Orthorhombic Li2CuTaSe2S2 from first principles

This crystal was built from Li2AgTaS4 (I-42m) by replacing 50% of the S by Se in an ordered pattern, then replacing Ag by Cu.

How was it computed?
The geometry is from HSE06 (our DFT code, 420 eV cutoff) under symmetry constraints. Single-point runs followed with G0W0@HSE06 (VASP). Values from r2SCAN (our DFT code) follow a separate relaxation.

Computing times, on virtual CPUs of a shared Intel Xeon server
Method | k-points | One run
HSE06 (our DFT code) | 6×6×6 | 1.8 min on 4 CPUs
r2SCAN (our DFT code) | 6×6×6 | 2.5 min on 1 CPU
r2SCAN+SOC (our DFT code) | 6×6×6 | 2.7 min on 2 CPUs
r2SCAN0 (our DFT code) | 3×3×3 | 2.2 min on 1 CPU
G0W0@HSE06 (VASP) | 2×2×2 | not given
evGW@r2SCAN (VASP) | 2×2×2 | not given
One run is the wall time to compute the 8-atom cell from scratch, at fixed geometry with those k-points, plus any analysis of its bands, orbitals and charges, which differs between methods.

The G0W0@HSE06 gap is rough, as its basis and k-mesh aren't fully converged. The formation energy's elemental references include the S8 molecule.

What does the calculation predict?
Property | HSE06 | G0W0@HSE06 | r2SCAN
Band gap (eV) | 1.99 | 2.29 | 1.17
Formation energy (eV/atom) | −0.993 | n/a | −1.023
Volume per atom (Å³) | 22.28 | n/a | 21.97
Harmonic-mean electron mass (m_e) | 0.582 | n/a | 0.592

In HSE06 the gap is indirect. evGW@r2SCAN tends to overestimate gaps. The self-consistent evGW@r2SCAN in the program VASP gives a band gap of 2.29 eV. r2SCAN0 typically makes a semiconductor's gap 0.7 eV too wide. The hybrid r2SCAN0 in our DFT code disagrees on the band gap, giving 2.88 eV.

What is known of its stability?
At 0 K, the machine-learned potential PET-MAD-S 1.6 finds no imaginary vibration in a supercell of 64 atoms.

Where are the atoms?
The crystal is orthorhombic (Fmm2). Its primitive cell in fractional coordinates:
a, b, c = 6.997, 6.997, 6.96 Å; α, β, γ = 133.05°, 133.05°, 69.01°
Li 0.2402 0.7402 0.5
Li 0.7402 0.2402 0.5
Se 0.1376 0.6304 0
Se 0.6304 0.1376 0
S 0.3762 0.3762 0.5172
S 0.8589 0.8589 0.4828
Cu 0.0118 0.0118 0
Ta 0.5047 0.5047 0